Relaxed structures: Ag9InSn2

Biaxial strain was applied to Ag9InSn2 in the (0001) plane. Positive strain is tensile. The atoms and the rest of the lattice relaxed, so that the only stress is the imposed one.

Ag9InSn2 (P-6m2), relaxed in r2SCAN (VASP):
{"group": "P-6m2", "cell": {"a": 3.071, "c": 28.36}, "sites": [["Ag", "1b", 0, 0, 0.5], ["Ag", "2g", 0, 0, 0.1648], ["Ag", "2i", "2/3", "1/3", 0.085], ["Ag", "2i", "2/3", "1/3", 0.2443], ["Ag", "2i", "2/3", "1/3", 0.4206], ["In", "1a", 0, 0, 0], ["Sn", "2g", 0, 0, 0.3322]]}

Ag9InSn2 (P-6m2), -1.5% biaxial strain in the (0001) plane, relaxed in r2SCAN (VASP):
{"group": "P-6m2", "cell": {"a": 3.025, "c": 28.665}, "sites": [["Ag", "1b", 0, 0, 0.5], ["Ag", "2g", 0, 0, 0.165], ["Ag", "2i", "2/3", "1/3", 0.0852], ["Ag", "2i", "2/3", "1/3", 0.2444], ["Ag", "2i", "2/3", "1/3", 0.4206], ["In", "1a", 0, 0, 0], ["Sn", "2g", 0, 0, 0.3322]]}

Ag9InSn2 (P-6m2), -1.5% biaxial strain in the (0001) plane, relaxed in PBEsol (VASP):
{"group": "P-6m2", "cell": {"a": 2.99, "c": 28.235}, "sites": [["Ag", "1b", 0, 0, 0.5], ["Ag", "2g", 0, 0, 0.165], ["Ag", "2i", "2/3", "1/3", 0.0849], ["Ag", "2i", "2/3", "1/3", 0.2448], ["Ag", "2i", "2/3", "1/3", 0.4203], ["In", "1a", 0, 0, 0], ["Sn", "2g", 0, 0, 0.3323]]}

Ag9InSn2 (P-6m2), +1.5% biaxial strain in the (0001) plane, relaxed in r2SCAN (VASP):
{"group": "P-6m2", "cell": {"a": 3.117, "c": 28.001}, "sites": [["Ag", "1b", 0, 0, 0.5], ["Ag", "2g", 0, 0, 0.1645], ["Ag", "2i", "2/3", "1/3", 0.0846], ["Ag", "2i", "2/3", "1/3", 0.2441], ["Ag", "2i", "2/3", "1/3", 0.4204], ["In", "1a", 0, 0, 0], ["Sn", "2g", 0, 0, 0.332]]}

Ag9InSn2 (P-6m2), +1.5% biaxial strain in the (0001) plane, relaxed in PBEsol (VASP):
{"group": "P-6m2", "cell": {"a": 3.081, "c": 27.582}, "sites": [["Ag", "1b", 0, 0, 0.5], ["Ag", "2g", 0, 0, 0.1647], ["Ag", "2i", "2/3", "1/3", 0.0845], ["Ag", "2i", "2/3", "1/3", 0.2446], ["Ag", "2i", "2/3", "1/3", 0.4201], ["In", "1a", 0, 0, 0], ["Sn", "2g", 0, 0, 0.3322]]}

Ag9InSn2 (P-6m2), +3% biaxial strain in the (0001) plane, relaxed in r2SCAN (VASP):
{"group": "P-6m2", "cell": {"a": 3.163, "c": 27.606}, "sites": [["Ag", "1b", 0, 0, 0.5], ["Ag", "2g", 0, 0, 0.1643], ["Ag", "2i", "2/3", "1/3", 0.0843], ["Ag", "2i", "2/3", "1/3", 0.2442], ["Ag", "2i", "2/3", "1/3", 0.4201], ["In", "1a", 0, 0, 0], ["Sn", "2g", 0, 0, 0.3319]]}

Ag9InSn2 (P-6m2), +3% biaxial strain in the (0001) plane, relaxed in PBEsol (VASP):
{"group": "P-6m2", "cell": {"a": 3.127, "c": 27.199}, "sites": [["Ag", "1b", 0, 0, 0.5], ["Ag", "2g", 0, 0, 0.1645], ["Ag", "2i", "2/3", "1/3", 0.0842], ["Ag", "2i", "2/3", "1/3", 0.2447], ["Ag", "2i", "2/3", "1/3", 0.4198], ["In", "1a", 0, 0, 0], ["Sn", "2g", 0, 0, 0.3321]]}

Ag9InSn2 (P-6m2), +3% biaxial strain in the (0001) plane, other dimensions held, relaxed in r2SCAN (VASP):
{"group": "P-6m2", "cell": {"a": 3.163, "c": 28.363}, "sites": [["Ag", "1b", 0, 0, 0.5], ["Ag", "2g", 0, 0, 0.1644], ["Ag", "2i", "2/3", "1/3", 0.0849], ["Ag", "2i", "2/3", "1/3", 0.2435], ["Ag", "2i", "2/3", "1/3", 0.4209], ["In", "1a", 0, 0, 0], ["Sn", "2g", 0, 0, 0.3319]]}

Ag9InSn2 (P-6m2), +3% biaxial strain in the (0001) plane, other dimensions held, relaxed in PBEsol (VASP):
{"group": "P-6m2", "cell": {"a": 3.127, "c": 27.932}, "sites": [["Ag", "1b", 0, 0, 0.5], ["Ag", "2g", 0, 0, 0.1645], ["Ag", "2i", "2/3", "1/3", 0.0847], ["Ag", "2i", "2/3", "1/3", 0.244], ["Ag", "2i", "2/3", "1/3", 0.4205], ["In", "1a", 0, 0, 0], ["Sn", "2g", 0, 0, 0.3321]]}
